Relaxed structures: LaPd2Al3

In LaPd2Al3, every Pd atom was replaced by Ni, Cu or Ag. Each began in the structure of LaPd2Al3, and the atoms and the lattice relaxed within its symmetry.

LaPd2Al3 (P6/mmm), relaxed in r2SCAN+rVV10 (our DFT code):
{"group": "P6/mmm", "cell": {"a": 5.48, "c": 4.249}, "sites": [["Al", "3g", 0, 0.5, 0.5], ["La", "1a", 0, 0, 0], ["Pd", "2c", "1/3", "2/3", 0]]}

LaPd2Al3 (P6/mmm), relaxed in rMS-RPBEl (VASP):
{"group": "P6/mmm", "cell": {"a": 5.526, "c": 4.237}, "sites": [["Al", "3g", 0, 0.5, 0.5], ["La", "1a", 0, 0, 0], ["Pd", "2c", "1/3", "2/3", 0]]}

LaPd2Al3 (P6/mmm), relaxed in HSE12s (our DFT code):
{"group": "P6/mmm", "cell": {"a": 5.508, "c": 4.24}, "sites": [["Al", "3g", 0, 0.5, 0.5], ["La", "1a", 0, 0, 0], ["Pd", "2c", "1/3", "2/3", 0]]}

LaNi2Al3 (P6/mmm), relaxed in rMS-RPBEl (VASP):
{"group": "P6/mmm", "cell": {"a": 5.408, "c": 4.02}, "sites": [["Al", "3g", 0, 0.5, 0.5], ["La", "1a", 0, 0, 0], ["Ni", "2c", "1/3", "2/3", 0]]}

LaNi2Al3 (P6/mmm), relaxed in HSE12s (our DFT code):
{"group": "P6/mmm", "cell": {"a": 5.392, "c": 4.005}, "sites": [["Al", "3g", 0, 0.5, 0.5], ["La", "1a", 0, 0, 0], ["Ni", "2c", "1/3", "2/3", 0]]}

LaCu2Al3 (P6/mmm), relaxed in LDA (GPAW):
{"group": "P6/mmm", "cell": {"a": 5.381, "c": 4.033}, "sites": [["Al", "3g", 0, 0.5, 0.5], ["Cu", "2c", "1/3", "2/3", 0], ["La", "1a", 0, 0, 0]]}

LaCu2Al3 (P6/mmm), relaxed in rMS-RPBEl (VASP):
{"group": "P6/mmm", "cell": {"a": 5.471, "c": 4.111}, "sites": [["Al", "3g", 0, 0.5, 0.5], ["Cu", "2c", "1/3", "2/3", 0], ["La", "1a", 0, 0, 0]]}

LaCu2Al3 (P6/mmm), relaxed in HSE06 (our DFT code):
{"group": "P6/mmm", "cell": {"a": 5.468, "c": 4.127}, "sites": [["Al", "3g", 0, 0.5, 0.5], ["Cu", "2c", "1/3", "2/3", 0], ["La", "1a", 0, 0, 0]]}

LaCu2Al3 (P6/mmm), relaxed in HSE12s (our DFT code):
{"group": "P6/mmm", "cell": {"a": 5.476, "c": 4.14}, "sites": [["Al", "3g", 0, 0.5, 0.5], ["Cu", "2c", "1/3", "2/3", 0], ["La", "1a", 0, 0, 0]]}

LaAg2Al3 (P6/mmm), relaxed in r2SCAN+rVV10 (our DFT code):
{"group": "P6/mmm", "cell": {"a": 5.576, "c": 4.377}, "sites": [["Ag", "2c", "1/3", "2/3", 0], ["Al", "3g", 0, 0.5, 0.5], ["La", "1a", 0, 0, 0]]}

LaAg2Al3 (P6/mmm), relaxed in rMS-RPBEl (VASP):
{"group": "P6/mmm", "cell": {"a": 5.619, "c": 4.377}, "sites": [["Ag", "2c", "1/3", "2/3", 0], ["Al", "3g", 0, 0.5, 0.5], ["La", "1a", 0, 0, 0]]}

LaAg2Al3 (P6/mmm), relaxed in HSE12s (our DFT code):
{"group": "P6/mmm", "cell": {"a": 5.619, "c": 4.395}, "sites": [["Ag", "2c", "1/3", "2/3", 0], ["Al", "3g", 0, 0.5, 0.5], ["La", "1a", 0, 0, 0]]}

LaAg2Al3 (P6/mmm), held on the lattice of LaPd2Al3, relaxed in r2SCAN+rVV10 (our DFT code):
{"group": "P6/mmm", "cell": {"a": 5.481, "c": 4.248}, "sites": [["Ag", "2c", "1/3", "2/3", 0], ["Al", "3g", 0, 0.5, 0.5], ["La", "1a", 0, 0, 0]]}

LaAg2Al3 (P6/mmm), held on the lattice of LaPd2Al3, relaxed in rMS-RPBEl (VASP):
{"group": "P6/mmm", "cell": {"a": 5.526, "c": 4.237}, "sites": [["Ag", "2c", "1/3", "2/3", 0], ["Al", "3g", 0, 0.5, 0.5], ["La", "1a", 0, 0, 0]]}

LaAg2Al3 (P6/mmm), held on the lattice of LaPd2Al3, relaxed in HSE06 (our DFT code):
{"group": "P6/mmm", "cell": {"a": 5.506, "c": 4.246}, "sites": [["Ag", "2c", "1/3", "2/3", 0], ["Al", "3g", 0, 0.5, 0.5], ["La", "1a", 0, 0, 0]]}

LaAg2Al3 (P6/mmm), held on the lattice of LaPd2Al3, relaxed in HSE12s (our DFT code):
{"group": "P6/mmm", "cell": {"a": 5.508, "c": 4.24}, "sites": [["Ag", "2c", "1/3", "2/3", 0], ["Al", "3g", 0, 0.5, 0.5], ["La", "1a", 0, 0, 0]]}
